Relaxed structures from a DFT study of interstitial N in HfO2 (Pca21)

They can include metastable forms and reference structures, such as a clean host or a free molecule. Learned potentials proposed many of the starting structures, and made any amorphous part.

A periodic cell (Hf32NO64, charge -1), relaxed in r2SCAN:
97
Lattice="10.4923 0 0 5.2462 -10.0601 0 5.2462 0 -10.1175" pbc="T T T"
Hf 13.28 -6.2 -10.096
Hf 18.522 -6.217 -10.11
Hf 10.665 -3.857 -10.114
Hf 15.899 -3.845 -10.101
O 11.861 -0.197 -8.954
O 14.508 -9.867 -8.883
O 19.738 -9.858 -8.906
O 17.165 -5.218 -8.858
O 9.284 -4.856 -8.862
O 14.567 -4.904 -8.868
O 6.635 -0.183 -8.887
O 11.919 -5.192 -8.84
N 13.918 -2.314 -8.563
O 11.189 -7.883 -8.328
O 16.444 -7.906 -8.337
O 8.56 -7.221 -8.298
O 13.812 -7.219 -8.302
O 11.156 -2.877 -8.291
O 5.998 -2.847 -8.314
O 8.578 -2.162 -8.316
Hf 18.187 -8.958 -7.622
Hf 12.927 -8.907 -7.607
Hf 10.31 -6.211 -7.587
Hf 15.573 -6.227 -7.601
Hf 7.698 -3.853 -7.596
Hf 4.996 -1.181 -7.586
Hf 10.322 -1.161 -7.617
Hf 12.912 -3.8 -7.506
O 13.318 -1.577 -7.428
O 14.324 -9.87 -6.36
O 6.477 -0.205 -6.356
O 9.149 -9.741 -6.299
O 11.679 -5.252 -6.309
O 6.454 -5.231 -6.338
O 9.07 -4.843 -6.328
O 14.325 -4.833 -6.33
O 11.667 -0.148 -6.334
O 7.157 -7.885 -5.798
O 12.415 -7.898 -5.787
O 9.806 -7.166 -5.756
O 15.024 -7.191 -5.782
O 7.186 -2.888 -5.772
O 9.805 -2.169 -5.79
O 4.609 -2.159 -5.726
O 12.406 -2.977 -5.581
Hf 10.671 -8.89 -5.076
Hf 15.902 -8.872 -5.072
Hf 8.04 -6.225 -5.073
Hf 13.272 -6.195 -5.071
Hf 5.429 -3.883 -5.061
Hf 8.038 -1.175 -5.097
Hf 13.313 -1.195 -5.13
Hf 10.629 -3.878 -5.036
O 9.274 -9.898 -3.815
O 14.515 -9.874 -3.842
O 11.885 -5.255 -3.776
O 6.649 -5.24 -3.799
O 9.258 -4.856 -3.782
O 14.52 -4.849 -3.801
O 6.654 -0.193 -3.837
O 11.907 -0.212 -3.837
O 8.56 -7.221 -3.261
O 13.814 -7.202 -3.267
O 5.934 -2.88 -3.263
O 3.304 -2.179 -3.263
O 8.551 -2.167 -3.274
O 5.935 -7.904 -3.247
O 11.176 -7.894 -3.244
O 11.15 -2.899 -3.208
Hf 7.688 -8.906 -2.553
Hf 12.922 -8.878 -2.576
Hf 5.049 -1.198 -2.558
Hf 10.321 -1.175 -2.58
Hf 5.061 -6.207 -2.528
Hf 10.299 -6.209 -2.517
Hf 7.683 -3.858 -2.537
Hf 12.919 -3.859 -2.542
O 9.063 -9.882 -1.288
O 14.341 -9.841 -1.335
O 6.436 -5.225 -1.263
O 11.673 -5.218 -1.252
O 3.809 -4.849 -1.272
O 9.046 -4.841 -1.26
O 1.201 -0.199 -1.298
O 6.435 -0.17 -1.338
O 7.117 -2.84 -0.788
O 9.773 -2.18 -0.794
O 7.165 -7.895 -0.731
O 12.409 -7.895 -0.744
O 4.538 -7.199 -0.721
O 9.774 -7.203 -0.726
O 1.915 -2.864 -0.726
O 4.53 -2.174 -0.731
Hf 8.038 -1.14 -0.14
Hf 5.423 -8.887 -0.022
Hf 10.65 -8.895 -0.035
Hf 2.779 -1.178 -0.009

A periodic cell (Hf32NO64, charge -3), relaxed in r2SCAN:
97
Lattice="10.4923 0 0 5.2462 -10.0601 0 5.2462 0 -10.1175" pbc="T T T"
Hf 13.326 -6.229 -10.08
Hf 18.537 -6.211 -10.111
Hf 15.808 -3.69 -9.934
O 14.778 -5.177 -8.987
O 6.707 -0.163 -8.955
O 11.933 -0.23 -8.959
O 14.574 -9.876 -8.896
O 19.792 -9.916 -8.892
O 12.04 -5.132 -8.866
O 9.386 -4.877 -8.867
N 14.257 -2.667 -8.896
O 17.289 -5.179 -8.83
O 11.229 -7.867 -8.379
O 16.518 -7.919 -8.386
O 13.857 -7.285 -8.293
O 8.614 -7.248 -8.303
O 11.235 -2.826 -8.337
O 8.65 -2.171 -8.34
O 6.115 -2.814 -8.19
Hf 18.231 -9 -7.615
Hf 12.937 -8.936 -7.634
Hf 15.674 -6.28 -7.599
Hf 10.386 -6.215 -7.592
Hf 7.789 -3.852 -7.587
Hf 10.372 -1.129 -7.633
Hf 12.996 -3.582 -7.508
Hf 4.867 -1.291 -7.544
O 13.331 -1.514 -7.13
O 14.313 -9.867 -6.377
O 14.384 -4.792 -6.401
O 6.467 -0.22 -6.393
O 11.601 -0.039 -6.355
O 9.187 -9.679 -6.269
O 6.518 -5.244 -6.336
O 11.735 -5.214 -6.339
O 9.133 -4.845 -6.332
O 7.172 -7.85 -5.816
O 12.434 -7.875 -5.821
O 15.037 -7.165 -5.784
O 9.859 -7.149 -5.767
O 7.248 -2.918 -5.752
O 9.853 -2.164 -5.829
O 4.677 -2.147 -5.617
O 12.452 -2.986 -5.521
Hf 10.72 -8.888 -5.082
Hf 15.9 -8.824 -5.064
Hf 8.092 -6.226 -5.082
Hf 13.293 -6.147 -5.119
Hf 5.473 -3.905 -5.072
Hf 8.043 -1.176 -5.138
Hf 13.333 -1.171 -5.099
Hf 10.672 -3.877 -5.048
O 14.521 -9.851 -3.867
O 6.693 -0.194 -3.859
O 11.935 -0.166 -3.87
O 9.322 -9.901 -3.799
O 11.915 -5.252 -3.793
O 6.689 -5.245 -3.81
O 9.307 -4.859 -3.79
O 14.543 -4.856 -3.831
O 8.576 -2.178 -3.365
O 11.212 -7.89 -3.253
O 8.591 -7.232 -3.296
O 13.833 -7.209 -3.297
O 5.957 -2.904 -3.269
O 11.187 -2.881 -3.252
O 5.965 -7.89 -3.248
O 3.316 -2.183 -3.191
Hf 10.344 -1.154 -2.659
Hf 7.735 -8.901 -2.552
Hf 12.948 -8.889 -2.565
Hf 7.732 -3.86 -2.565
Hf 5.084 -1.227 -2.555
Hf 5.067 -6.207 -2.538
Hf 10.343 -6.199 -2.492
Hf 12.896 -3.86 -2.501
O 6.442 -0.162 -1.364
O 9.077 -9.911 -1.291
O 14.362 -9.869 -1.325
O 6.441 -5.24 -1.282
O 11.695 -5.242 -1.252
O 3.828 -4.85 -1.276
O 9.014 -4.884 -1.284
O 1.214 -0.2 -1.349
O 9.819 -2.205 -1.032
O 7.123 -2.825 -0.864
O 7.184 -7.913 -0.754
O 12.446 -7.892 -0.756
O 9.787 -7.284 -0.792
O 4.556 -7.216 -0.75
O 1.906 -2.858 -0.695
O 4.57 -2.193 -0.727
Hf 10.704 -8.927 -0.062
Hf 8.175 -1.289 -0.068
Hf 5.447 -8.916 -0.049
Hf 5.482 -3.877 -0.015
Hf 2.815 -1.195 -0.027

A periodic cell (Hf32NO64, charge -2, atomic moments summing to 0.8 μB), relaxed in r2SCAN:
97
Lattice="10.4923 0 0 5.2462 -10.0601 0 5.2462 0 -10.1175" pbc="T T T"
Hf 13.28 -6.216 -10.074
Hf 18.507 -6.208 -10.1
Hf 10.675 -3.858 -10.115
Hf 15.83 -3.76 -10.009
O 14.519 -9.873 -8.884
O 19.738 -9.891 -8.899
O 14.653 -5.049 -8.902
O 9.316 -4.862 -8.856
N 14.107 -2.566 -8.852
O 6.64 -0.181 -8.917
O 11.881 -0.209 -8.942
O 11.956 -5.159 -8.849
O 17.213 -5.2 -8.83
O 16.463 -7.909 -8.355
O 11.188 -7.872 -8.349
O 13.818 -7.259 -8.29
O 8.572 -7.231 -8.297
O 11.181 -2.848 -8.308
O 8.597 -2.165 -8.32
O 6.043 -2.844 -8.23
Hf 18.194 -8.968 -7.61
Hf 12.905 -8.924 -7.616
Hf 15.609 -6.251 -7.588
Hf 10.338 -6.205 -7.584
Hf 7.735 -3.855 -7.582
Hf 4.909 -1.246 -7.562
Hf 10.329 -1.144 -7.616
Hf 12.945 -3.68 -7.503
O 13.348 -1.587 -7.232
O 14.297 -9.868 -6.366
O 14.346 -4.797 -6.352
O 6.447 -0.212 -6.374
O 9.153 -9.702 -6.285
O 6.474 -5.238 -6.327
O 11.698 -5.23 -6.319
O 9.092 -4.842 -6.322
O 11.619 -0.091 -6.342
O 7.144 -7.861 -5.802
O 12.401 -7.886 -5.795
O 9.811 -7.154 -5.755
O 15.011 -7.174 -5.774
O 7.205 -2.905 -5.752
O 9.81 -2.163 -5.802
O 4.647 -2.135 -5.634
O 12.402 -2.988 -5.539
Hf 10.666 -8.888 -5.077
Hf 15.883 -8.851 -5.067
Hf 8.047 -6.219 -5.067
Hf 13.262 -6.165 -5.09
Hf 5.434 -3.891 -5.054
Hf 8.015 -1.173 -5.11
Hf 13.299 -1.186 -5.133
Hf 10.632 -3.877 -5.034
O 14.494 -9.854 -3.853
O 11.898 -0.187 -3.855
O 9.27 -9.894 -3.807
O 11.879 -5.253 -3.771
O 6.647 -5.239 -3.795
O 9.262 -4.852 -3.775
O 14.508 -4.849 -3.806
O 6.646 -0.189 -3.844
O 8.554 -7.221 -3.267
O 13.801 -7.201 -3.276
O 5.925 -2.889 -3.256
O 8.543 -2.168 -3.32
O 5.929 -7.894 -3.247
O 11.169 -7.886 -3.242
O 11.151 -2.883 -3.229
O 3.285 -2.175 -3.214
Hf 7.69 -8.905 -2.552
Hf 12.909 -8.876 -2.571
Hf 5.041 -1.208 -2.557
Hf 10.311 -1.16 -2.621
Hf 5.044 -6.205 -2.525
Hf 10.298 -6.196 -2.494
Hf 7.685 -3.853 -2.543
Hf 12.883 -3.852 -2.51
O 9.051 -9.889 -1.286
O 14.325 -9.85 -1.332
O 6.41 -5.221 -1.265
O 3.786 -4.851 -1.267
O 8.998 -4.857 -1.252
O 1.189 -0.195 -1.323
O 6.416 -0.16 -1.344
O 11.633 -5.198 -1.231
O 9.783 -2.189 -0.935
O 7.085 -2.813 -0.838
O 7.151 -7.901 -0.737
O 12.399 -7.88 -0.749
O 4.523 -7.207 -0.73
O 9.759 -7.238 -0.748
O 1.889 -2.857 -0.686
O 4.523 -2.181 -0.726
Hf 8.059 -1.182 -0.111
Hf 5.412 -8.901 -0.03
Hf 10.652 -8.908 -0.04
Hf 2.779 -1.179 -0.011

A periodic cell (Hf32NO64, atomic moments summing to 0.7 μB), relaxed in r2SCAN:
97
Lattice="10.4923 0 0 5.2462 -10.0601 0 5.2462 0 -10.1175" pbc="T T T"
Hf 13.282 -6.197 -10.109
Hf 10.662 -3.844 -10.105
Hf 15.847 -3.822 -10.113
O 19.776 -10.006 -8.899
O 14.535 -9.875 -8.875
O 11.865 -5.272 -8.861
O 17.154 -5.209 -8.852
O 9.26 -4.848 -8.859
N 13.55 -2.535 -8.866
O 6.681 -0.174 -8.855
O 11.922 -0.226 -8.919
O 14.564 -4.932 -8.841
O 11.169 -7.926 -8.282
O 16.443 -7.916 -8.326
O 8.571 -7.25 -8.344
O 13.816 -7.214 -8.309
O 5.866 -2.836 -8.303
O 8.539 -2.165 -8.313
O 11.134 -2.908 -8.241
Hf 12.966 -8.872 -7.589
Hf 18.194 -8.939 -7.623
Hf 10.281 -6.223 -7.603
Hf 15.593 -6.232 -7.58
Hf 7.681 -3.859 -7.595
O 13.803 -2.12 -7.595
Hf 10.307 -1.183 -7.606
Hf 12.877 -3.986 -7.478
Hf 5.185 -1.098 -7.526
O 14.343 -9.873 -6.352
O 11.724 -0.219 -6.36
O 9.121 -9.822 -6.336
O 11.657 -5.27 -6.303
O 6.45 -5.219 -6.326
O 14.332 -4.86 -6.295
O 9.049 -4.845 -6.336
O 6.498 -0.153 -6.314
O 7.162 -7.894 -5.825
O 12.42 -7.888 -5.762
O 9.773 -7.186 -5.776
O 15.029 -7.213 -5.774
O 7.163 -2.846 -5.807
O 9.789 -2.166 -5.78
O 12.405 -2.934 -5.647
O 4.637 -2.079 -5.611
Hf 10.652 -8.862 -5.055
Hf 15.927 -8.891 -5.085
Hf 8.024 -6.213 -5.066
Hf 8.049 -1.167 -5.068
Hf 13.309 -1.192 -5.071
Hf 13.288 -6.211 -5.025
Hf 5.418 -3.852 -5.048
Hf 10.634 -3.859 -5.037
O 9.269 -9.859 -3.801
O 14.522 -9.852 -3.843
O 6.651 -5.214 -3.8
O 11.891 -5.224 -3.779
O 9.262 -4.84 -3.791
O 14.524 -4.828 -3.78
O 6.65 -0.174 -3.82
O 11.913 -0.182 -3.823
O 5.943 -7.88 -3.27
O 11.179 -7.856 -3.267
O 8.557 -7.196 -3.254
O 5.934 -2.865 -3.271
O 8.556 -2.144 -3.271
O 13.821 -7.174 -3.239
O 11.164 -2.866 -3.234
O 3.286 -2.147 -3.213
Hf 12.919 -8.845 -2.583
Hf 5.051 -1.185 -2.559
Hf 10.333 -1.15 -2.579
Hf 7.689 -8.879 -2.535
Hf 5.08 -6.191 -2.517
Hf 10.3 -6.183 -2.523
Hf 7.673 -3.835 -2.541
Hf 12.915 -3.848 -2.518
O 9.063 -9.866 -1.28
O 14.355 -9.775 -1.349
O 6.448 -5.196 -1.264
O 11.663 -5.199 -1.255
O 3.815 -4.829 -1.262
O 9.043 -4.818 -1.252
O 1.198 -0.181 -1.277
O 6.414 -0.126 -1.341
O 7.064 -2.775 -0.859
O 9.768 -2.148 -0.829
O 7.151 -7.885 -0.717
O 12.402 -7.876 -0.745
O 4.549 -7.177 -0.707
O 9.769 -7.201 -0.737
O 1.887 -2.856 -0.7
O 4.522 -2.163 -0.715
Hf 8.001 -1.073 -0.23
Hf 5.413 -8.877 -0.002
Hf 10.644 -8.875 -0.02
Hf 13.27 -6.192 -0.007
Hf 2.787 -1.172 -0.017

A periodic cell (Hf64NO128, charge -3), relaxed in r2SCAN:
193
Lattice="0 10.0601 10.1175 0 10.0601 -10.1175 -10.4923 10.0601 0" pbc="T T T"
O -6.246 14.964 -8.961
O -1.21 10.262 -8.853
N -6.766 17.468 -8.871
O -9.095 19.904 -8.908
O -1.905 12.913 -8.294
Hf -0.163 8.931 -7.583
Hf -2.788 11.225 -7.599
Hf -5.351 13.881 -7.561
Hf -8.017 16.554 -7.468
O -7.676 18.594 -7.071
O -6.617 15.338 -6.369
O -1.466 10.237 -6.318
O -3.991 14.884 -6.293
O -9.408 20.073 -6.304
O -0.67 7.89 -5.761
O -3.337 12.253 -5.799
O -0.711 12.919 -5.786
O -8.577 22.326 -5.761
O -5.96 12.938 -5.746
O -3.253 17.207 -5.681
O -5.829 17.995 -5.56
O -8.559 17.123 -5.43
Hf -2.44 8.868 -5.052
Hf -5.069 11.25 -5.076
Hf -2.439 13.925 -5.056
Hf -7.703 13.966 -5.09
Hf -7.682 18.954 -5.052
Hf -10.346 16.241 -4.996
Hf -5.028 16.243 -5.024
Hf -10.342 21.34 -5.005
O -1.23 5.192 -3.763
O -3.813 9.905 -3.838
O -1.211 10.242 -3.785
O -6.466 10.276 -3.841
O -9.098 14.854 -3.766
O -3.821 14.884 -3.772
O -6.456 15.273 -3.806
O -1.201 15.28 -3.787
O -9.083 19.93 -3.787
O -3.825 19.932 -3.796
O -6.446 20.303 -3.768
O -9.067 24.967 -3.798
O -4.54 12.234 -3.255
O -1.904 12.906 -3.262
O -7.165 22.971 -3.26
O -1.923 7.882 -3.236
O -7.171 12.928 -3.247
O -4.539 17.223 -3.177
O -7.175 17.954 -3.153
O -1.927 17.951 -3.227
O -9.778 22.3 -3.207
O -9.843 17.209 -3.13
Hf -5.406 8.911 -2.631
Hf -0.178 3.841 -2.503
Hf -2.847 6.202 -2.473
Hf -0.173 8.879 -2.514
Hf -8.044 11.233 -2.539
Hf -2.792 11.234 -2.531
Hf -5.433 13.905 -2.52
Hf -0.165 13.931 -2.512
Hf -8.055 16.255 -2.53
Hf -2.785 16.263 -2.509
Hf -5.427 18.925 -2.528
Hf -8.02 21.293 -2.518
O -4.038 9.878 -1.317
O -6.634 10.26 -1.297
O -1.41 10.252 -1.266
O -4.043 14.89 -1.257
O -6.668 15.265 -1.265
O -1.42 15.264 -1.251
O -9.28 19.918 -1.258
O -4.039 19.92 -1.27
O -6.66 20.28 -1.261
O -9.31 24.961 -1.259
O -6.739 25.304 -1.276
O -1.422 5.231 -1.245
O -9.289 14.89 -1.248
O -5.952 7.846 -1.031
O -8.658 27.375 -0.857
O -5.967 22.912 -0.765
O -0.71 2.855 -0.712
O -3.363 7.233 -0.687
O -0.698 7.891 -0.704
O -8.569 12.24 -0.734
O -3.328 12.234 -0.732
O -5.941 12.908 -0.711
O -0.705 12.907 -0.722
O -8.552 17.24 -0.691
O -3.315 17.246 -0.693
O -5.929 17.942 -0.686
O -0.712 17.938 -0.714
O -8.563 22.274 -0.705
O -3.317 22.283 -0.703
Hf -2.477 3.884 0.013
Hf -7.599 8.788 -0.045
Hf -2.449 8.89 0.005
Hf -10.301 11.223 -0.013
Hf -5.069 11.199 0.003
Hf -7.684 13.89 0.023
Hf -2.442 13.895 0.021
Hf -5.066 16.246 0.005
Hf -10.309 16.263 0
Hf -7.686 18.931 0.004
Hf -2.44 18.936 0
Hf -10.302 21.297 -0.001
Hf -5.072 21.279 -0.014
Hf -10.281 26.32 0.017
Hf -7.679 23.977 0.055
Hf -5.208 6.389 0.218
O -3.796 9.915 1.2
O -3.733 4.889 1.316
O -1.15 5.204 1.273
O -6.473 10.207 1.258
O -1.18 10.255 1.265
O -9.05 14.894 1.268
O -3.809 14.901 1.264
O -6.433 15.253 1.267
O -1.176 15.275 1.272
O -9.065 19.931 1.261
O -3.818 19.913 1.258
O -6.438 20.287 1.252
O -9.002 25.046 1.277
O -1.865 7.891 1.794
O -9.758 12.221 1.791
O -4.531 12.236 1.802
O -7.156 12.874 1.832
O -1.905 12.914 1.817
O -9.766 17.265 1.802
O -4.531 17.251 1.809
O -7.153 17.939 1.813
O -1.904 17.954 1.817
O -9.775 22.319 1.797
O -4.522 22.275 1.786
O -9.785 27.362 1.822
O -7.148 22.917 1.852
O -4.403 7.248 1.973
Hf -0.141 3.832 2.522
Hf -0.158 8.888 2.524
Hf -2.801 11.204 2.522
Hf -5.417 13.891 2.548
Hf -0.134 13.94 2.544
Hf -8.033 16.255 2.526
Hf -2.779 16.262 2.523
Hf -5.403 18.941 2.518
Hf -8.04 21.289 2.536
Hf -2.726 6.217 2.564
Hf -5.649 8.78 2.612
Hf -8.038 11.132 2.551
O -1.371 5.204 3.81
O -4.006 9.845 3.767
O -1.395 10.255 3.788
O -9.271 14.904 3.784
O -4.021 14.908 3.783
O -6.654 15.295 3.788
O -1.416 15.279 3.802
O -9.287 19.942 3.787
O -4.052 19.941 3.777
O -6.653 20.315 3.769
O -9.289 24.971 3.816
O -6.56 10.45 3.873
O -0.7 7.885 4.319
O -3.316 12.235 4.329
O -0.696 12.929 4.345
O -8.58 17.27 4.304
O -3.313 17.271 4.301
O -5.939 17.952 4.315
O -8.575 22.306 4.346
O -5.896 12.987 4.386
Hf -10.311 16.262 5.046
Hf -5.064 16.26 5.045
Hf -7.703 18.95 5.023
Hf -2.455 8.895 5.051
Hf -5.042 11.235 5.061
Hf -7.673 13.908 5.065
Hf -2.452 13.916 5.068
Hf -10.319 21.3 5.066
O -1.2 10.235 6.319
O -3.829 14.915 6.318
O -6.431 15.293 6.325
O -9.068 19.935 6.294
O -9.798 17.271 6.814
O -4.497 17.299 6.78
O -7.17 17.945 6.761
O -4.529 12.245 6.895
O -1.914 12.899 6.863
O -9.8 22.282 6.877
Hf -0.162 8.874 7.592
Hf -2.8 11.234 7.601
Hf -5.417 13.937 7.636
Hf -8.023 16.275 7.571
O -9.309 19.977 8.795
O -1.423 10.237 8.854
O -4.043 14.894 8.867

A periodic cell (Hf64NO128, charge -1), relaxed in r2SCAN:
193
Lattice="0 10.0601 10.1175 0 10.0601 -10.1175 -10.4923 10.0601 0" pbc="T T T"
O -1.216 10.26 -8.856
O -6.402 15.224 -8.863
O -9.11 19.933 -8.927
O -3.801 14.913 -8.844
N -7.046 17.806 -8.543
O -1.908 12.919 -8.302
Hf -0.164 8.905 -7.592
Hf -2.791 11.236 -7.588
Hf -5.406 13.918 -7.581
Hf -8.063 16.334 -7.486
O -7.653 18.54 -7.403
O -1.421 10.247 -6.327
O -4.023 14.898 -6.318
O -6.648 15.293 -6.318
O -9.314 19.981 -6.314
O -0.684 7.891 -5.771
O -3.322 12.24 -5.78
O -5.952 12.925 -5.771
O -0.7 12.918 -5.779
O -8.568 22.306 -5.777
O -3.294 17.241 -5.75
O -5.871 17.971 -5.696
O -8.569 17.151 -5.55
Hf -2.438 8.885 -5.058
Hf -5.067 11.245 -5.062
Hf -7.7 13.93 -5.054
Hf -2.437 13.92 -5.056
Hf -7.66 18.934 -5.1
Hf -10.343 16.253 -5.013
Hf -5.047 16.25 -5.034
Hf -10.313 21.308 -5.041
O -1.222 5.203 -3.774
O -3.82 9.881 -3.805
O -1.202 10.248 -3.794
O -6.448 10.253 -3.821
O -9.086 14.877 -3.767
O -3.819 14.899 -3.787
O -6.448 15.276 -3.79
O -1.199 15.279 -3.791
O -9.062 19.915 -3.808
O -3.825 19.935 -3.794
O -6.449 20.297 -3.787
O -9.073 24.962 -3.793
O -1.917 7.884 -3.252
O -7.159 12.925 -3.252
O -4.537 12.237 -3.248
O -1.906 12.916 -3.249
O -9.826 17.228 -3.168
O -4.533 17.25 -3.222
O -1.919 17.948 -3.243
O -7.165 17.951 -3.235
O -9.779 22.29 -3.234
O -7.161 22.976 -3.245
Hf -5.404 8.894 -2.557
Hf -8.047 11.25 -2.556
Hf -0.171 3.854 -2.512
Hf -2.803 6.207 -2.518
Hf -0.168 8.887 -2.521
Hf -2.79 11.236 -2.527
Hf -5.418 13.917 -2.517
Hf -0.163 13.921 -2.519
Hf -8.046 16.269 -2.529
Hf -2.787 16.266 -2.516
Hf -5.421 18.94 -2.529
Hf -8.032 21.283 -2.532
O -1.422 5.224 -1.257
O -4.036 9.876 -1.276
O -1.414 10.25 -1.266
O -6.64 10.277 -1.31
O -4.037 14.904 -1.261
O -6.667 15.276 -1.262
O -1.41 15.278 -1.259
O -9.28 19.936 -1.27
O -4.04 19.934 -1.264
O -6.659 20.305 -1.264
O -9.286 24.968 -1.254
O -9.287 14.901 -1.249
O -5.955 7.876 -0.791
O -8.615 27.362 -0.793
O -0.705 2.865 -0.713
O -3.325 7.216 -0.723
O -0.702 7.897 -0.706
O -8.57 12.238 -0.735
O -3.324 12.239 -0.722
O -5.945 12.923 -0.71
O -0.702 12.918 -0.717
O -8.564 17.262 -0.706
O -3.322 17.261 -0.708
O -5.945 17.948 -0.711
O -0.707 17.951 -0.715
O -8.566 22.296 -0.713
O -3.323 22.298 -0.711
O -5.952 22.976 -0.718
Hf -7.697 8.921 -0.112
Hf -2.448 3.863 0.013
Hf -5.073 6.226 0.034
Hf -2.45 8.892 0.011
Hf -10.32 11.233 -0.008
Hf -5.066 11.234 0.004
Hf -7.693 13.908 0.017
Hf -2.445 13.917 0.012
Hf -10.314 16.27 0.004
Hf -5.072 16.261 0.007
Hf -7.689 18.946 0.004
Hf -2.45 18.949 0.005
Hf -10.308 21.302 0
Hf -5.072 21.299 0
Hf -7.691 23.991 0.028
Hf -10.304 26.332 0.017
O -6.477 10.266 1.241
O -1.186 5.216 1.269
O -3.835 9.889 1.253
O -1.201 10.256 1.261
O -9.066 14.905 1.269
O -3.824 14.907 1.265
O -6.446 15.273 1.268
O -1.201 15.28 1.267
O -9.07 19.939 1.258
O -3.831 19.934 1.263
O -6.447 20.308 1.259
O -9.054 24.997 1.289
O -4.473 7.224 1.822
O -1.894 7.894 1.809
O -9.771 12.227 1.801
O -4.534 12.239 1.811
O -7.163 12.905 1.831
O -1.913 12.919 1.812
O -9.775 17.268 1.809
O -4.537 17.264 1.811
O -7.157 17.95 1.812
O -1.917 17.96 1.817
O -9.781 22.304 1.809
O -4.533 22.297 1.807
O -7.157 22.969 1.823
O -9.815 27.317 1.838
Hf -0.153 3.847 2.531
Hf -2.777 6.215 2.54
Hf -0.164 8.891 2.526
Hf -8.031 11.174 2.523
Hf -2.794 11.226 2.531
Hf -5.42 13.909 2.544
Hf -0.166 13.924 2.539
Hf -8.035 16.265 2.532
Hf -2.79 16.267 2.533
Hf -5.411 18.95 2.53
Hf -8.037 21.297 2.533
Hf -5.479 8.885 2.559
O -1.397 5.214 3.797
O -3.998 9.863 3.79
O -1.398 10.255 3.788
O -6.574 10.389 3.846
O -9.277 14.907 3.791
O -4.032 14.912 3.791
O -6.659 15.292 3.793
O -1.421 15.277 3.8
O -9.278 19.937 3.783
O -4.037 19.94 3.789
O -6.655 20.311 3.78
O -9.302 24.939 3.823
O -0.697 7.891 4.332
O -3.321 12.238 4.334
O -0.707 12.918 4.342
O -8.571 17.267 4.331
O -3.321 17.269 4.334
O -5.943 17.95 4.336
O -8.567 22.292 4.348
O -5.915 12.971 4.38
Hf -7.692 18.95 5.049
Hf -2.448 8.893 5.053
Hf -5.057 11.242 5.066
Hf -7.686 13.911 5.061
Hf -2.452 13.915 5.067
Hf -10.316 16.263 5.053
Hf -5.07 16.262 5.058
Hf -10.319 21.294 5.054
O -1.202 10.243 6.317
O -3.832 14.903 6.327
O -6.448 15.289 6.328
O -9.072 19.937 6.299
O -9.789 17.268 6.841
O -4.529 17.272 6.848
O -4.539 12.239 6.894
O -1.916 12.909 6.871
O -7.164 17.957 6.851
O -9.792 22.294 6.864
Hf -0.175 8.878 7.582
Hf -2.798 11.235 7.597
Hf -5.426 13.922 7.602
Hf -8.041 16.269 7.583
O -1.418 10.246 8.85
O -9.295 19.965 8.8
O -4.054 14.921 8.866
O -6.678 15.281 8.857
